Relaxed structures: PdSi

Films of PdSi with (100) faces were cut to different thicknesses. Each has the bulk's composition, and bare surfaces. The in-plane lattice was held at the bulk's, and all atoms relaxed.

PdSi (Pnma), relaxed in PBE (GPAW):
{"group": "Pnma", "cell": {"a": 5.621, "b": 3.465, "c": 6.2}, "sites": [["Pd", "4c", 0.004, 0.25, 0.8093], ["Si", "4c", 0.1765, 0.25, 0.4278]]}

The (100) surface of PdSi (Pnma), 5.6 Å film, relaxed in PBE (GPAW):
8
Lattice="3.4662 0 0 0 6.1996 0 0 0 17.7856" pbc="T T F"
Si 2.6 5.789 6.639
Pd 0.867 4.297 7.429
Pd 2.6 1.848 7.518
Si 0.867 0.465 8.508
Si 2.6 3.565 9.277
Pd 0.867 4.948 10.267
Pd 2.6 1.197 10.357
Si 0.867 2.689 11.147

The (100) surface of PdSi (Pnma), 8.4 Å film, relaxed in PBE (GPAW):
12
Lattice="3.4662 0 0 0 6.1996 0 0 0 20.5919" pbc="T T F"
Si 2.6 5.71 6.592
Pd 2.6 1.815 7.475
Pd 0.867 4.263 7.499
Si 0.867 0.459 8.408
Si 2.6 3.503 9.279
Pd 2.6 1.161 10.317
Pd 0.867 5.038 10.275
Si 0.867 2.696 11.312
Si 2.6 5.741 12.184
Pd 2.6 1.937 13.093
Pd 0.867 4.385 13.117
Si 0.867 0.489 13.999

The (100) surface of PdSi (Pnma), 11.2 Å film, relaxed in PBE (GPAW):
16
Lattice="3.4662 0 0 0 6.1996 0 0 0 23.3981" pbc="T T F"
Si 2.6 5.746 6.604
Pd 2.6 1.834 7.498
Pd 0.867 4.307 7.518
Si 0.867 0.478 8.424
Si 2.6 3.537 9.262
Pd 2.6 1.177 10.302
Pd 0.867 5.045 10.314
Si 0.867 2.674 11.246
Si 2.6 5.773 12.152
Pd 2.6 1.945 13.084
Pd 0.867 4.276 13.096
Si 0.867 0.438 14.136
Si 2.6 3.578 14.974
Pd 2.6 1.207 15.88
Pd 0.867 4.934 15.9
Si 0.867 2.646 16.794
